Relaxed structures: TaS2

In TaS2, a fraction x of the Ta atoms was replaced by Nb. Every composition used one cell of 12 atoms with 4 of these sites, and the atoms and the lattice relaxed.

Ta3NbS8 (R-3m), relaxed in rVV10:
{"group": "R-3m", "cell": {"a": 6.813, "c": 18.25}, "sites": [["Nb", "3a", 0, 0, 0], ["S", "6c", 0, 0, 0.249], ["S", "18h", 0.0021, 0.5011, 0.2488], ["Ta", "9e", 0, 0.5, 0]]}

TaNbS4 (P2/m), relaxed in r2SCAN+D3(BJ):
{"group": "P2/m", "cell": {"a": 5.834, "b": 3.368, "c": 6.351, "beta": 107.81}, "sites": [["Nb", "1a", 0, 0, 0], ["S", "2m", 0.2521, 0, 0.7489], ["S", "2n", 0.2528, 0.5, 0.2518], ["Ta", "1e", 0.5, 0.5, 0]]}

TaNbS4 (P2/m), relaxed in rVV10:
{"group": "P2/m", "cell": {"a": 5.904, "b": 3.408, "c": 6.393, "beta": 107.9}, "sites": [["Nb", "1a", 0, 0, 0], ["S", "2m", 0.2511, 0, 0.7465], ["S", "2n", 0.2534, 0.5, 0.2541], ["Ta", "1e", 0.5, 0.5, 0]]}

TaNb3S8 (R-3m), relaxed in rVV10:
{"group": "R-3m", "cell": {"a": 6.818, "c": 18.253}, "sites": [["Nb", "9d", 0, 0.5, 0.5], ["S", "6c", 0, 0, 0.2516], ["S", "18h", 0.0021, 0.5011, 0.2513], ["Ta", "3b", 0, 0, 0.5]]}

NbS2 (R-3m), relaxed in r2SCAN+D3(BJ):
{"group": "R-3m", "cell": {"a": 3.37, "c": 18.131}, "sites": [["Nb", "3a", 0, 0, 0], ["S", "6c", 0, 0, 0.2492]]}

NbS2 (R-3m), relaxed in rVV10:
{"group": "R-3m", "cell": {"a": 3.409, "c": 18.257}, "sites": [["Nb", "3a", 0, 0, 0], ["S", "6c", 0, 0, 0.2485]]}
